Relaxed structures: Ti4C2GeSn

In Ti4C2GeSn, every Sn atom was replaced by Al, Zn or Cd. Each began in the structure of Ti4C2GeSn, and the atoms and the lattice relaxed within its symmetry.

Ti4C2GeAl (P-6m2), relaxed in BEEF-vdW (VASP):
{"group": "P-6m2", "cell": {"a": 3.077, "c": 13.368}, "sites": [["Al", "1e", "2/3", "1/3", 0], ["C", "2h", "1/3", "2/3", 0.2553], ["Ge", "1b", 0, 0, 0.5], ["Ti", "2g", 0, 0, 0.1693], ["Ti", "2i", "2/3", "1/3", 0.3416]]}

Ti4C2GeZn (P-6m2), relaxed in BEEF-vdW (VASP):
{"group": "P-6m2", "cell": {"a": 3.078, "c": 13.386}, "sites": [["C", "2h", "1/3", "2/3", 0.2549], ["Ge", "1b", 0, 0, 0.5], ["Ti", "2g", 0, 0, 0.1699], ["Ti", "2i", "2/3", "1/3", 0.3418], ["Zn", "1e", "2/3", "1/3", 0]]}

Ti4C2GeCd (P-6m2), relaxed in PBEsol (our DFT code):
{"group": "P-6m2", "cell": {"a": 3.062, "c": 13.576}, "sites": [["C", "2h", "1/3", "2/3", 0.2617], ["Cd", "1e", "2/3", "1/3", 0], ["Ge", "1b", 0, 0, 0.5], ["Ti", "2g", 0, 0, 0.1799], ["Ti", "2i", "2/3", "1/3", 0.3465]]}

Ti4C2GeCd (P-6m2), relaxed in BEEF-vdW (VASP):
{"group": "P-6m2", "cell": {"a": 3.102, "c": 13.784}, "sites": [["C", "2h", "1/3", "2/3", 0.2628], ["Cd", "1e", "2/3", "1/3", 0], ["Ge", "1b", 0, 0, 0.5], ["Ti", "2g", 0, 0, 0.1819], ["Ti", "2i", "2/3", "1/3", 0.347]]}

Ti4C2GeZn (P-6m2), held on the lattice of Ti4C2GeSn, relaxed in r2SCAN (our DFT code):
{"group": "P-6m2", "cell": {"a": 3.128, "c": 13.293}, "sites": [["C", "2h", "1/3", "2/3", 0.255], ["Ge", "1b", 0, 0, 0.5], ["Ti", "2g", 0, 0, 0.1701], ["Ti", "2i", "2/3", "1/3", 0.3415], ["Zn", "1e", "2/3", "1/3", 0]]}

Ti4C2GeZn (P-6m2), held on the lattice of Ti4C2GeSn, relaxed in PBEsol (our DFT code):
{"group": "P-6m2", "cell": {"a": 3.1, "c": 13.237}, "sites": [["C", "2h", "1/3", "2/3", 0.2546], ["Ge", "1b", 0, 0, 0.5], ["Ti", "2g", 0, 0, 0.17], ["Ti", "2i", "2/3", "1/3", 0.3412], ["Zn", "1e", "2/3", "1/3", 0]]}

Ti4C2GeZn (P-6m2), held on the lattice of Ti4C2GeSn, relaxed in BEEF-vdW (VASP):
{"group": "P-6m2", "cell": {"a": 3.138, "c": 13.388}, "sites": [["C", "2h", "1/3", "2/3", 0.2554], ["Ge", "1b", 0, 0, 0.5], ["Ti", "2g", 0, 0, 0.1714], ["Ti", "2i", "2/3", "1/3", 0.3415], ["Zn", "1e", "2/3", "1/3", 0]]}
